Relaxed structures: Mg3Co4Si4

In Mg3Co4Si4, every Mg atom was replaced by Al or Ag. Each began in the structure of Mg3Co4Si4, and the atoms and the lattice relaxed within its symmetry.

Mg3Co4Si4 (I-43m), relaxed in MS-B86bl (VASP):
{"group": "I-43m", "cell": {"a": 6.863}, "sites": [["Co", "8c", 0.1304, 0.1304, 0.8696], ["Mg", "6b", 0, 0, 0.5], ["Si", "8c", 0.1891, 0.1891, 0.1891]]}

Mg3Co4Si4 (I-43m), relaxed in MS2 (VASP):
{"group": "I-43m", "cell": {"a": 6.831}, "sites": [["Co", "8c", 0.1299, 0.1299, 0.8701], ["Mg", "6b", 0, 0, 0.5], ["Si", "8c", 0.1896, 0.1896, 0.1896]]}

Al3Co4Si4 (I-43m), unstable to distortion according to a learned potential, relaxed in PBEsol (VASP):
{"group": "I-43m", "cell": {"a": 6.736}, "sites": [["Al", "6b", 0, 0, 0.5], ["Co", "8c", 0.1335, 0.1335, 0.8665], ["Si", "8c", 0.1886, 0.1886, 0.1886]]}

Al3Co4Si4 (I-43m), unstable to distortion according to a learned potential, relaxed in MS-B86bl (VASP):
{"group": "I-43m", "cell": {"a": 6.75}, "sites": [["Al", "6b", 0, 0, 0.5], ["Co", "8c", 0.1335, 0.1335, 0.8665], ["Si", "8c", 0.1886, 0.1886, 0.1886]]}

Al3Co4Si4 (I-43m), unstable to distortion according to a learned potential, relaxed in MS2 (VASP):
{"group": "I-43m", "cell": {"a": 6.729}, "sites": [["Al", "6b", 0, 0, 0.5], ["Co", "8c", 0.1334, 0.1334, 0.8666], ["Si", "8c", 0.1885, 0.1885, 0.1885]]}

Ag3Co4Si4 (I-43m), unstable to distortion according to a learned potential, relaxed in PBEsol (VASP):
{"group": "I-43m", "cell": {"a": 6.792}, "sites": [["Ag", "6b", 0, 0, 0.5], ["Co", "8c", 0.1302, 0.1302, 0.8698], ["Si", "8c", 0.1887, 0.1887, 0.1887]]}

Ag3Co4Si4 (I-43m), unstable to distortion according to a learned potential, relaxed in MS-B86bl (VASP):
{"group": "I-43m", "cell": {"a": 6.823}, "sites": [["Ag", "6b", 0, 0, 0.5], ["Co", "8c", 0.1295, 0.1295, 0.8705], ["Si", "8c", 0.189, 0.189, 0.189]]}

Ag3Co4Si4 (I-43m), unstable to distortion according to a learned potential, relaxed in MS2 (VASP):
{"group": "I-43m", "cell": {"a": 6.8}, "sites": [["Ag", "6b", 0, 0, 0.5], ["Co", "8c", 0.1289, 0.1289, 0.8711], ["Si", "8c", 0.1894, 0.1894, 0.1894]]}

Al3Co4Si4 (I-43m), held on the lattice of Mg3Co4Si4, relaxed in r2SCAN (VASP):
{"group": "I-43m", "cell": {"a": 6.839}, "sites": [["Al", "6b", 0, 0, 0.5], ["Co", "8c", 0.1344, 0.1344, 0.8656], ["Si", "8c", 0.1876, 0.1876, 0.1876]]}

Al3Co4Si4 (I-43m), held on the lattice of Mg3Co4Si4, relaxed in PBEsol (VASP):
{"group": "I-43m", "cell": {"a": 6.834}, "sites": [["Al", "6b", 0, 0, 0.5], ["Co", "8c", 0.1335, 0.1335, 0.8665], ["Si", "8c", 0.1881, 0.1881, 0.1881]]}

Al3Co4Si4 (I-43m), held on the lattice of Mg3Co4Si4, relaxed in MS-B86bl (VASP):
{"group": "I-43m", "cell": {"a": 6.863}, "sites": [["Al", "6b", 0, 0, 0.5], ["Co", "8c", 0.1337, 0.1337, 0.8663], ["Si", "8c", 0.1879, 0.1879, 0.1879]]}

Al3Co4Si4 (I-43m), held on the lattice of Mg3Co4Si4, relaxed in MS2 (VASP):
{"group": "I-43m", "cell": {"a": 6.831}, "sites": [["Al", "6b", 0, 0, 0.5], ["Co", "8c", 0.1337, 0.1337, 0.8663], ["Si", "8c", 0.1878, 0.1878, 0.1878]]}
